Relaxed structures: MoAl12

In MoAl12, every Al atom was replaced by Cu, Ru or Pt. Each began in the structure of MoAl12, and the atoms and the lattice relaxed within its symmetry.

MoAl12 (Im-3), relaxed in r2SCAN (VASP):
{"group": "Im-3", "cell": {"a": 7.53}, "sites": [["Al", "24g", 0, 0.3075, 0.1867], ["Mo", "2a", 0, 0, 0]]}

MoAl12 (Im-3), relaxed in revTPSS (VASP):
{"group": "Im-3", "cell": {"a": 7.527}, "sites": [["Al", "24g", 0, 0.3096, 0.1847], ["Mo", "2a", 0, 0, 0]]}

MoCu12 (Im-3), relaxed in r2SCAN (VASP):
{"group": "Im-3", "cell": {"a": 6.87}, "sites": [["Cu", "24g", 0, 0.3169, 0.1862], ["Mo", "2a", 0, 0, 0]]}

MoCu12 (Im-3), relaxed in PBEsol (VASP):
{"group": "Im-3", "cell": {"a": 6.839}, "sites": [["Cu", "24g", 0, 0.3169, 0.1857], ["Mo", "2a", 0, 0, 0]]}

MoRu12 (Im-3), relaxed in PBEsol (VASP):
{"group": "Im-3", "cell": {"a": 7.133}, "sites": [["Mo", "2a", 0, 0, 0], ["Ru", "24g", 0, 0.3196, 0.1859]]}

MoPt12 (Im-3), relaxed in PBEsol (VASP):
{"group": "Im-3", "cell": {"a": 7.386}, "sites": [["Mo", "2a", 0, 0, 0], ["Pt", "24g", 0, 0.3076, 0.1848]]}

MoPt12 (Im-3), relaxed in revTPSS (VASP):
{"group": "Im-3", "cell": {"a": 7.389}, "sites": [["Mo", "2a", 0, 0, 0], ["Pt", "24g", 0, 0.3082, 0.1844]]}

MoRu12 (Im-3), held on the lattice of MoAl12, relaxed in r2SCAN (VASP):
{"group": "Im-3", "cell": {"a": 7.53}, "sites": [["Mo", "2a", 0, 0, 0], ["Ru", "24g", 0, 0.3185, 0.1951]]}

MoRu12 (Im-3), held on the lattice of MoAl12, relaxed in PBEsol (VASP):
{"group": "Im-3", "cell": {"a": 7.536}, "sites": [["Mo", "2a", 0, 0, 0], ["Ru", "24g", 0, 0.3187, 0.1939]]}
